BaAu (P63/mmc)

BaAu was derived from BaPt (P63/mmc) by replacing Pt by Au.

Method
Structure relaxed by r2SCAN in our DFT code. Relaxed separately: the hybrid HSE06 (our DFT code), PBEsol (our DFT code) and r2SCAN+rVV10 (our DFT code).

Computing times, on virtual CPUs of a shared Intel Xeon server
Method | k-points | One run
r2SCAN (our DFT code) | 9×9×7 | 51 s on 1 CPU
r2SCAN (VASP) | 9×9×7 | not given
PBEsol (our DFT code) | 9×9×7 | 44 s on 1 CPU
r2SCAN+rVV10 (our DFT code) | 9×9×7 | 35 s on 1 CPU
HSE06 (our DFT code) | 9×9×7 | 48 s on 8 CPUs
HSE03 (our DFT code) | 9×9×7 | 49 s on 8 CPUs
One run is the wall time to compute the 4-atom cell from scratch, at fixed geometry with those k-points, plus any analysis of its bands, orbitals and charges, which differs between methods.

HSE06 tends to make a metal's bands too wide and its moments too large, so a GGA is often nearer to measurement. The density of states is a broadened average over interpolated bands, and can be 20% or more from the value at the Fermi level itself.

Structure
The crystal is hexagonal (P63/mmc). Its primitive cell in fractional coordinates:
a, b, c = 5.389, 5.389, 5.545 Å; α, β, γ = 90°, 90°, 120°
Ba 0.3333 0.6667 0.25
Ba 0.6667 0.3333 0.75
Au 0 0 0
Au 0 0 0.5

Properties
Formation energy (eV/atom): r2SCAN gives −0.681, HSE06 gives −0.604, PBEsol gives −0.598, r2SCAN+rVV10 gives −0.643
Volume per atom (Å³): r2SCAN gives 34.87, HSE06 gives 35.63, PBEsol gives 33.27, r2SCAN+rVV10 gives 34.02
Bulk modulus (GPa): HSE06 gives 33, PBEsol gives 40
Density of states at E_F (states/eV per atom): r2SCAN gives 0.61, HSE06 gives 0.49, PBEsol gives 0.61, r2SCAN+rVV10 gives 0.60
Shear modulus (GPa): HSE06 gives 14, PBEsol gives 16
Debye temperature from elasticity (K): HSE06 gives 136, PBEsol gives 143
Highest phonon at Γ (cm⁻¹): r2SCAN gives 134, HSE06 gives 132, PBEsol gives 145

It has no band gap in r2SCAN. It has none in HSE06 or HSE03 either. Local-orbital PBEsol in the program SIESTA has no result, as it relaxes the crystal to another structure. The machine-learned potential MACE-MPA-0 has no result, as it relaxes the crystal to another structure.

Stability
At 0 K, r2SCAN finds no imaginary vibration at the zone centre.